Relaxed structures: HfTi2VO8

A uniaxial stress strained HfTi2VO8 along [001]. Positive strain is tensile. Indices refer to the conventional cell of the ordered crystal (Pmmm). The atoms and the rest of the lattice relaxed, so that the only stress is the imposed one.

HfTi2VO8 (Pmmm), spin-polarized, relaxed in PBE (VASP):
{"group": "Pmmm", "cell": {"a": 3.037, "b": 6.588, "c": 6.635}, "sites": [["Hf", "1c", 0, 0, 0.5], ["O", "2o", 0.5, 0.3057, 0], ["O", "2p", 0.5, 0.2083, 0.5], ["O", "2q", 0, 0, 0.1877], ["O", "2r", 0, 0.5, 0.3078], ["Ti", "1b", 0.5, 0, 0], ["Ti", "1e", 0, 0.5, 0], ["V", "1h", 0.5, 0.5, 0.5]]}

HfTi2VO8 (Pmmm), -2% uniaxial strain along [001], spin-polarized, relaxed in PBE (VASP):
{"group": "Pmmm", "cell": {"a": 3.062, "b": 6.502, "c": 6.569}, "sites": [["Hf", "1e", 0, 0.5, 0], ["O", "2m", 0, 0.1872, 0], ["O", "2n", 0, 0.3076, 0.5], ["O", "2s", 0.5, 0, 0.3051], ["O", "2t", 0.5, 0.5, 0.2086], ["Ti", "1b", 0.5, 0, 0], ["Ti", "1c", 0, 0, 0.5], ["V", "1h", 0.5, 0.5, 0.5]]}

HfTi2VO8 (Pmmm), -1% uniaxial strain along [001], spin-polarized, relaxed in PBE (VASP):
{"group": "Pmmm", "cell": {"a": 3.049, "b": 6.568, "c": 6.578}, "sites": [["Hf", "1e", 0, 0.5, 0], ["O", "2m", 0, 0.1875, 0], ["O", "2n", 0, 0.3076, 0.5], ["O", "2s", 0.5, 0, 0.3054], ["O", "2t", 0.5, 0.5, 0.2084], ["Ti", "1b", 0.5, 0, 0], ["Ti", "1c", 0, 0, 0.5], ["V", "1h", 0.5, 0.5, 0.5]]}

HfTi2VO8 (Pmmm), +1% uniaxial strain along [001], spin-polarized, relaxed in PBE (VASP):
{"group": "Pmmm", "cell": {"a": 3.024, "b": 6.599, "c": 6.701}, "sites": [["Hf", "1c", 0, 0, 0.5], ["O", "2o", 0.5, 0.306, 0], ["O", "2p", 0.5, 0.2081, 0.5], ["O", "2q", 0, 0, 0.1877], ["O", "2r", 0, 0.5, 0.3081], ["Ti", "1b", 0.5, 0, 0], ["Ti", "1e", 0, 0.5, 0], ["V", "1h", 0.5, 0.5, 0.5]]}

HfTi2VO8 (Pmmm), +2% uniaxial strain along [001], spin-polarized, relaxed in PBE (VASP):
{"group": "Pmmm", "cell": {"a": 3.011, "b": 6.611, "c": 6.767}, "sites": [["Hf", "1c", 0, 0, 0.5], ["O", "2o", 0.5, 0.3064, 0], ["O", "2p", 0.5, 0.2078, 0.5], ["O", "2q", 0, 0, 0.1877], ["O", "2r", 0, 0.5, 0.3085], ["Ti", "1b", 0.5, 0, 0], ["Ti", "1e", 0, 0.5, 0], ["V", "1h", 0.5, 0.5, 0.5]]}

HfTi2VO8 (Pmmm), +2% uniaxial strain along [001], other dimensions held, spin-polarized, relaxed in PBE (VASP):
{"group": "Pmmm", "cell": {"a": 3.037, "b": 6.588, "c": 6.767}, "sites": [["Hf", "1c", 0, 0, 0.5], ["O", "2o", 0.5, 0.3065, 0], ["O", "2p", 0.5, 0.2075, 0.5], ["O", "2q", 0, 0, 0.1876], ["O", "2r", 0, 0.5, 0.3088], ["Ti", "1b", 0.5, 0, 0], ["Ti", "1e", 0, 0.5, 0], ["V", "1h", 0.5, 0.5, 0.5]]}
